Relaxed structures: La3NbO7

Shear strain was applied to La3NbO7 between [001] and [100]. The strain is the decrease of the right angle between them, in hundredths of a radian. Only the atoms relaxed in the strained cells.

La3NbO7 (Cmcm), +1.2% shear strain between [001] and [100], relaxed in HSE06 (VASP):
{"group": "C2/c", "cell": {"a": 11.128, "b": 7.569, "c": 7.763, "beta": 90.69}, "sites": [["La", "4a", 0, 0, 0], ["La", "8f", 0.2263, 0.2971, 0.2504], ["Nb", "4b", 0, 0.5, 0], ["O", "4e", 0, 0.4387, 0.25], ["O", "8f", 0.1235, 0.3147, 0.969], ["O", "8f", 0.1246, 0.3159, 0.5322], ["O", "8f", 0.1305, 0.0233, 0.2509]]}

La3NbO7 (Cmcm), +1.2% shear strain between [001] and [100], relaxed in PBEsol (VASP):
{"group": "C2/c", "cell": {"a": 11.098, "b": 7.484, "c": 7.734, "beta": 90.69}, "sites": [["La", "4a", 0, 0, 0], ["La", "8f", 0.2254, 0.3009, 0.2504], ["Nb", "4b", 0, 0.5, 0], ["O", "4e", 0, 0.4342, 0.25], ["O", "8f", 0.1245, 0.3127, 0.9661], ["O", "8f", 0.1255, 0.3136, 0.5349], ["O", "8f", 0.1296, 0.0256, 0.251]]}

La3NbO7 (Cmcm), +1.2% shear strain between [001] and [100], relaxed in r2SCAN (VASP):
{"group": "C2/c", "cell": {"a": 11.184, "b": 7.556, "c": 7.778, "beta": 90.69}, "sites": [["La", "4a", 0, 0, 0], ["La", "8f", 0.2258, 0.3004, 0.2504], ["Nb", "4b", 0, 0.5, 0], ["O", "4e", 0, 0.4348, 0.25], ["O", "8f", 0.124, 0.3141, 0.9664], ["O", "8f", 0.125, 0.3153, 0.5347], ["O", "8f", 0.1301, 0.0255, 0.251]]}

La3NbO7 (Cmcm), +2.4% shear strain between [001] and [100], relaxed in HSE06 (VASP):
{"group": "C2/c", "cell": {"a": 11.128, "b": 7.569, "c": 7.763, "beta": 91.38}, "sites": [["La", "4a", 0, 0, 0], ["La", "8f", 0.2262, 0.2972, 0.2508], ["Nb", "4b", 0, 0.5, 0], ["O", "4e", 0, 0.4388, 0.25], ["O", "8f", 0.1229, 0.3141, 0.9696], ["O", "8f", 0.1252, 0.3165, 0.5327], ["O", "8f", 0.1305, 0.0233, 0.2518]]}

La3NbO7 (Cmcm), +2.4% shear strain between [001] and [100], relaxed in PBEsol (VASP):
{"group": "C2/c", "cell": {"a": 11.099, "b": 7.484, "c": 7.734, "beta": 91.38}, "sites": [["La", "4a", 0, 0, 0], ["La", "8f", 0.2253, 0.3012, 0.2507], ["Nb", "4b", 0, 0.5, 0], ["O", "4e", 0, 0.4342, 0.25], ["O", "8f", 0.124, 0.3121, 0.9665], ["O", "8f", 0.1259, 0.3141, 0.5355], ["O", "8f", 0.1297, 0.0257, 0.2521]]}

La3NbO7 (Cmcm), +2.4% shear strain between [001] and [100], relaxed in r2SCAN (VASP):
{"group": "C2/c", "cell": {"a": 11.184, "b": 7.556, "c": 7.778, "beta": 91.38}, "sites": [["La", "4a", 0, 0, 0], ["La", "8f", 0.2256, 0.3007, 0.2506], ["Nb", "4b", 0, 0.5, 0], ["O", "4e", 0, 0.4347, 0.25], ["O", "8f", 0.1234, 0.3135, 0.9669], ["O", "8f", 0.1256, 0.316, 0.5354], ["O", "8f", 0.1301, 0.0256, 0.2519]]}

La3NbO7 (Cmcm), +3.6% shear strain between [001] and [100], relaxed in HSE06 (VASP):
{"group": "C2/c", "cell": {"a": 11.129, "b": 7.569, "c": 7.764, "beta": 92.06}, "sites": [["La", "4a", 0, 0, 0], ["La", "8f", 0.226, 0.2976, 0.2513], ["Nb", "4b", 0, 0.5, 0], ["O", "4e", 0, 0.4387, 0.25], ["O", "8f", 0.1223, 0.3135, 0.9701], ["O", "8f", 0.1257, 0.3172, 0.5333], ["O", "8f", 0.1306, 0.0234, 0.2528]]}

La3NbO7 (Cmcm), +3.6% shear strain between [001] and [100], relaxed in PBEsol (VASP):
{"group": "C2/c", "cell": {"a": 11.1, "b": 7.484, "c": 7.735, "beta": 92.06}, "sites": [["La", "4a", 0, 0, 0], ["La", "8f", 0.2251, 0.3015, 0.2511], ["Nb", "4b", 0, 0.5, 0], ["O", "4e", 0, 0.4342, 0.25], ["O", "8f", 0.1234, 0.3116, 0.967], ["O", "8f", 0.1264, 0.3147, 0.536], ["O", "8f", 0.1297, 0.0258, 0.2531]]}

La3NbO7 (Cmcm), +3.6% shear strain between [001] and [100], relaxed in r2SCAN (VASP):
{"group": "C2/c", "cell": {"a": 11.185, "b": 7.556, "c": 7.779, "beta": 92.06}, "sites": [["La", "4a", 0, 0, 0], ["La", "8f", 0.2256, 0.3009, 0.2511], ["Nb", "4b", 0, 0.5, 0], ["O", "4e", 0, 0.4348, 0.25], ["O", "8f", 0.1228, 0.3129, 0.9675], ["O", "8f", 0.126, 0.3165, 0.5359], ["O", "8f", 0.1302, 0.0257, 0.2529]]}
